Cubic MgCr4O8 from first principles

This crystal was derived from MgMn4O8 (F222) by replacing Mn by Cr.

How was it computed?
Structure relaxed by PBE in the program GPAW. Relaxed separately: the machine-learned potential MACE-MPA-0.

Computing times, on virtual CPUs of a shared server
Method | k-points | One run
PBE (GPAW) | 6×6×6 | 2.2 min on 8 CPUs
MACE-MPA-0 | n/a | 1.5 s on 1 CPU
One run is the wall time to compute the 13-atom cell from scratch, at fixed geometry with those k-points, plus any analysis of its bands, orbitals and charges, which differs between methods.

A machine-learned potential finds that this structure, once disturbed, distorts and gains at least 5 meV per atom. The density of states is a broadened average over interpolated bands, and can be 20% or more from the value at the Fermi level itself. The orbitals' densities at the program's own Fermi level add up to more than the PBE density of states. Two such values in three are over 10% too low, and some by half. PBE often misses the gap of magnetic compounds like this one. Bulk MgCr4O8 was computed with parallel spins. At its relaxed geometry under PBE, one antiparallel start ends about 55 meV per magnetic atom higher, and no other order was tried.

What does the calculation predict?
Property | PBE | MACE-MPA-0
Formation energy (eV/atom) | −2.012 | n/a
Spin moment per atom (μB) | 0.77 | n/a
Volume per atom (Å³) | 11.15 | 11.24
Bulk modulus (GPa) | n/a | 108
Density of states within 0.4 eV of E_F (states/eV per atom) | 0.51 | n/a

It has no band gap in PBE, and the states at the Fermi level are mainly Cr d.

What is known of its stability?
At 0 K, MACE-MPA-0 finds no imaginary vibration at the zone centre.

Where are the atoms?
Cubic, F-43m (No. 216), with a = 8.338 Å
O 16e (0.143, 0.143, 0.143), 16e (0.113, 0.113, 0.613)
Mg 4d (1/4, 1/4, 3/4)
Cr 16e (0.127, 0.127, 0.373)